Relaxed structures: AgTlTe

The amount of Cd in AgTlTe was varied, by putting it in place of one Tl atom in cells of 24 and 12 atoms. In each cell the atoms and the lattice relaxed.

Cd substituting for Tl in AgTlTe (Pnma), 12.5% Cd, relaxed in r2SCAN (VASP):
24
Lattice="0.0328 4.8611 7.9005 0.0328 -4.8611 7.9005 8.9176 -4.8611 0.0322" pbc="T T T"
Tl 4.331 -3.646 2.496
Te 1.643 -1.162 3.152
Ag 1.765 -3.646 4.449
Te 7.074 -3.646 4.613
Ag 1.755 1.215 4.716
Tl 4.54 -1.313 5.542
Tl 8.899 -6.123 6.365
Tl 8.899 -1.168 6.365
Te 2.559 -3.646 7.12
Ag 6.698 -3.646 7.385
Te 2.24 1.215 7.462
Ag 3.11 -6.027 8.556
Ag 3.11 -1.265 8.556
Te 6.08 -6.057 8.697
Te 6.08 -1.234 8.697
Tl 8.822 -8.507 9.328
Cd 8.848 -3.646 9.504
Tl 4.353 -3.646 10.485
Ag 7.66 -5.984 11.077
Te 1.676 -1.269 11.053
Ag 7.66 -1.308 11.077
Te 7.024 -3.646 12.582
Tl 4.573 -1.117 13.443
Ag 6.269 -3.646 15.242

Cd substituting for Tl in AgTlTe (Pnma), 12.5% Cd, relaxed in PBE (VASP):
24
Lattice="0.0416 4.8714 8.0684 0.0416 -4.8714 8.0684 8.8927 -4.8714 0.043" pbc="T T T"
Tl 4.364 -3.654 2.511
Te 1.695 -1.177 3.273
Ag 1.898 -3.654 4.612
Te 7.087 -3.654 4.674
Ag 1.71 1.218 4.863
Tl 4.513 -1.304 5.687
Tl 8.875 -6.179 6.471
Tl 8.875 -1.128 6.471
Te 2.544 -3.654 7.341
Ag 6.57 -3.654 7.426
Te 2.173 1.218 7.66
Ag 3.106 -6.064 8.77
Ag 3.106 -1.243 8.77
Te 6.134 -6.057 8.858
Te 6.134 -1.251 8.858
Tl 8.828 -8.525 9.592
Cd 8.742 -3.654 9.674
Tl 4.332 -3.654 10.677
Ag 7.66 -5.973 11.313
Te 1.737 -1.259 11.342
Ag 7.66 -1.334 11.313
Te 6.946 -3.654 12.842
Tl 4.555 -1.132 13.755
Ag 6.296 -3.654 15.558

Cd substituting for Tl in AgTlTe (Pnma), 25% Cd, relaxed in r2SCAN (VASP):
12
Lattice="0 4.7708 0 0.0607 0 7.7948 9.0991 0 0.0591" pbc="T T T"
Ag 3.191 3.578 0.624
Te 6.116 3.578 0.804
Cd 9.031 1.193 1.6
Tl 4.398 1.193 2.507
Te 1.593 3.578 3.028
Ag 7.802 3.578 3.11
Ag 1.981 1.193 4.511
Te 7.026 1.193 4.573
Tl 4.589 3.578 5.527
Tl 9.031 3.578 6.28
Te 2.313 1.193 7.242
Ag 6.989 1.193 7.378

Cd substituting for Tl in AgTlTe (Pnma), 25% Cd, relaxed in PBE (VASP):
12
Lattice="0 4.7744 0 0.0687 0 8.0774 8.9718 0 0.0716" pbc="T T T"
Ag 3.13 3.581 0.702
Te 6.157 3.581 0.796
Cd 8.846 1.194 1.7
Tl 4.343 1.194 2.533
Ag 7.751 3.581 3.196
Te 1.705 3.581 3.263
Te 6.902 1.194 4.689
Ag 2.063 1.194 4.798
Tl 4.486 3.581 5.798
Tl 8.893 3.581 6.409
Ag 6.741 1.194 7.484
Te 2.197 1.194 7.597
